Relaxed structures: MgHfTiO5

Films of MgHfTiO5 were cut with (001) or (100) faces. Each has the bulk's composition, and bare surfaces. Indices refer to the conventional cell of the ordered crystal (C2/m). The in-plane lattice was held at the bulk's, and all atoms relaxed.

The (001) surface of MgHfTiO5 (C2/m), 10.1 Å film, relaxed in PBEsol (GPAW):
16
Lattice="3.8622 0 0 -1.9311 5.0154 0 0 0 21.7051" pbc="T T F"
O 1.931 1.962 6.184
Hf 0 1.517 6.608
O 1.931 4.719 6.957
Mg 1.931 3.386 8.323
O 0 2.454 8.407
O 1.931 4.891 9.731
Ti 0 1.659 10.266
O 1.931 2.201 10.259
O 0 3.45 11.446
Ti 1.931 3.992 11.439
O 0 0.76 11.974
O 1.931 3.197 13.298
Mg 0 2.265 13.382
O 0 0.932 14.748
Hf 1.931 4.133 15.097
O 0 3.689 15.522

The (100) surface of MgHfTiO5 (C2/m), 10.0 Å film, relaxed in PBEsol (GPAW):
32
Lattice="3.8622 0 0 0 10.1722 0 0 0 22.1895" pbc="T T F"
O 0 6.041 6.37
O 0 9.387 6.573
Hf 0 4.496 7.43
Mg 0 7.632 7.499
Ti 0 0.397 7.798
O 0 2.379 7.966
O 1.931 4.332 8
O 1.931 0.502 8.189
O 1.931 7.631 8.749
Mg 1.931 2.399 9.045
O 0 5.653 9.14
O 0 9.434 9.37
Hf 1.931 5.765 9.745
Ti 1.931 9.329 9.782
O 1.931 3.78 10.515
O 1.931 1.028 10.688
O 1.931 8.831 11.501
O 1.931 6.079 11.674
Ti 1.931 0.531 12.407
Hf 1.931 4.095 12.445
O 0 0.425 12.82
O 0 4.206 13.049
Mg 1.931 7.461 13.145
O 1.931 2.228 13.441
O 1.931 9.357 14.001
O 1.931 5.527 14.189
O 0 7.481 14.223
Ti 0 9.462 14.391
Mg 0 2.227 14.69
Hf 0 5.364 14.759
O 0 0.472 15.617
O 0 3.819 15.819
